Relaxed structures: Y3PtAl3Si2

One point defect at a time was put into Y3PtAl3Si2: Y-on-Al antisite; Y vacancy; Y interstitial. The perfect cell has 27 atoms. Its lattice was held, and the atoms relaxed.

A neutral Y-on-Al antisite in Y3PtAl3Si2 (P-62m), 27-atom cell, relaxed in r2SCAN:
27
Lattice="6.8879 0 4.2359 -3.444 5.9651 4.2359 -3.444 -5.9651 4.2359" pbc="T T T"
Pt 0.076 0 0.056
Al -1.637 0 2.046
Al 0.779 -1.425 2.145
Al 0.779 1.425 2.145
Y -1.457 -2.476 4.234
Pt -0.059 0 4.24
Y 2.804 0 4.25
Y -1.457 2.476 4.234
Si 3.461 -2.003 6.328
Al 0.82 -1.397 6.329
Al 0.82 1.397 6.329
Si 3.461 2.003 6.328
Si -0.085 -3.913 6.361
Si -3.459 -1.973 6.372
Al -1.627 0 6.418
Si -3.459 1.973 6.372
Si -0.085 3.913 6.361
Pt 0.129 0 8.421
Y 2.936 0 8.435
Y 2.037 -3.412 8.487
Y -1.437 -2.51 8.461
Y -4.053 0 8.489
Y -1.437 2.51 8.461
Y 2.037 3.412 8.487
Al 0.881 -1.429 10.585
Y -1.652 0 10.596
Al 0.881 1.429 10.585

A neutral Y-on-Al antisite in Y3PtAl3Si2 (P-62m), 27-atom cell, relaxed in PBEsol:
27
Lattice="6.8414 0 4.1963 -3.4207 5.9248 4.1963 -3.4207 -5.9248 4.1963" pbc="T T T"
Pt 0.072 0 0.052
Al -1.637 0 2.029
Al 0.78 -1.428 2.126
Al 0.78 1.428 2.126
Y -1.45 -2.462 4.195
Pt -0.057 0 4.198
Y 2.791 0 4.2
Y -1.45 2.462 4.195
Si -0.084 -3.885 6.302
Si -3.432 -1.961 6.314
Si 3.436 -1.987 6.267
Al 0.823 -1.399 6.267
Al 0.823 1.399 6.267
Si -3.432 1.961 6.314
Si 3.436 1.987 6.267
Si -0.084 3.885 6.302
Al -1.625 0 6.357
Pt 0.128 0 8.345
Y 2.02 -3.388 8.407
Y -1.428 -2.489 8.384
Y -4.02 0 8.412
Y 2.918 0 8.364
Y -1.428 2.489 8.384
Y 2.02 3.388 8.407
Al 0.875 -1.424 10.489
Y -1.647 0 10.495
Al 0.875 1.424 10.489

A neutral Y vacancy in Y3PtAl3Si2 (P-62m), 27-atom cell, relaxed in r2SCAN:
26
Lattice="6.8879 0 4.2359 -3.444 5.9651 4.2359 -3.444 -5.9651 4.2359" pbc="T T T"
Al 0.833 -1.4 2.053
Al -1.595 0 2.12
Al 0.833 1.4 2.053
Y -1.428 -2.55 4.24
Pt -0.008 0 4.217
Pt 6.842 0 4.23
Y -1.428 2.55 4.24
Y 2.881 0 4.277
Si 0.006 -3.982 6.342
Si 3.441 -1.998 6.348
Si 3.441 1.998 6.348
Si 0.006 3.982 6.342
Si -3.443 -1.974 6.373
Al 0.802 -1.398 6.36
Al -1.67 0 6.402
Al 0.802 1.398 6.36
Si -3.443 1.974 6.373
Y 2.912 0 8.425
Y 1.998 -3.454 8.484
Y -1.458 -2.468 8.455
Pt 0.033 0 8.498
Y -1.458 2.468 8.455
Y 1.998 3.454 8.484
Al -1.667 0 10.539
Al 0.83 -1.381 10.65
Al 0.83 1.381 10.65

A neutral Y vacancy in Y3PtAl3Si2 (P-62m), 27-atom cell, relaxed in PBEsol:
26
Lattice="6.8414 0 4.1963 -3.4207 5.9248 4.1963 -3.4207 -5.9248 4.1963" pbc="T T T"
Al 0.83 -1.401 2.038
Al 0.83 1.401 2.038
Al -1.6 0 2.099
Y -1.421 -2.525 4.204
Pt -0.006 0 4.184
Y 2.864 0 4.233
Pt 6.801 0 4.192
Y -1.421 2.525 4.204
Si 0.004 -3.961 6.277
Si -3.423 -1.96 6.319
Si 3.419 -1.986 6.288
Al 0.803 -1.403 6.299
Al -1.669 0 6.348
Al 0.803 1.403 6.299
Si -3.423 1.96 6.319
Si 3.419 1.986 6.288
Si 0.004 3.961 6.277
Y 1.984 -3.432 8.401
Y -1.445 -2.458 8.376
Pt 0.035 0 8.411
Y 2.894 0 8.351
Y -1.445 2.458 8.376
Y 1.984 3.432 8.401
Al -1.662 0 10.438
Al 0.829 -1.384 10.548
Al 0.829 1.384 10.548

A neutral Y interstitial in Y3PtAl3Si2 (P-62m), 27-atom cell, relaxed in r2SCAN:
28
Lattice="6.8879 0 4.2359 -3.444 5.9651 4.2359 -3.444 -5.9651 4.2359" pbc="T T T"
Al 0.791 -1.359 2.137
Al -1.59 0 2.106
Al 0.791 1.359 2.137
Y 3.18 0 3.924
Y -1.429 -2.533 4.198
Pt 6.854 0 4.233
Y -1.429 2.533 4.198
Pt 0.03 0 4.31
Si -0.08 -4.057 6.296
Si 3.75 -2.107 6.264
Y 2.169 0 6.321
Si 3.75 2.107 6.264
Si -0.08 4.057 6.296
Si -3.324 -2.056 6.411
Al 0.205 -1.72 6.444
Al 0.205 1.72 6.444
Si -3.324 2.056 6.411
Al -1.671 0 6.533
Y 2.112 -3.359 8.316
Y 2.112 3.359 8.316
Y -4.059 0 8.436
Pt 0.097 0 8.434
Y -1.496 -2.675 8.623
Y -1.496 2.675 8.623
Y 3.111 0 8.88
Al -1.514 0 10.469
Al 0.849 -1.372 10.559
Al 0.849 1.372 10.559

A neutral Y interstitial in Y3PtAl3Si2 (P-62m), 27-atom cell, relaxed in PBEsol:
28
Lattice="6.8414 0 4.1963 -3.4207 5.9248 4.1963 -3.4207 -5.9248 4.1963" pbc="T T T"
Al 0.79 -1.359 2.119
Al -1.588 0 2.095
Al 0.79 1.359 2.119
Y 3.161 0 3.906
Y -1.425 -2.523 4.164
Pt 6.803 0 4.189
Y -1.425 2.523 4.164
Pt 0.024 0 4.272
Y -3.739 0 4.587
Si -0.07 -4.045 6.231
Si 3.716 -2.097 6.202
Si 3.716 2.097 6.202
Si -0.07 4.045 6.231
Y 2.158 0 6.271
Si -3.31 -2.045 6.354
Al 0.214 -1.714 6.379
Al 0.214 1.714 6.379
Si -3.31 2.045 6.354
Al -1.668 0 6.481
Y 2.097 -3.331 8.241
Y 2.097 3.331 8.241
Y -4.034 0 8.354
Pt 0.099 0 8.36
Y -1.487 -2.665 8.534
Y -1.487 2.665 8.534
Al -1.521 0 10.364
Al 0.856 -1.368 10.459
Al 0.856 1.368 10.459
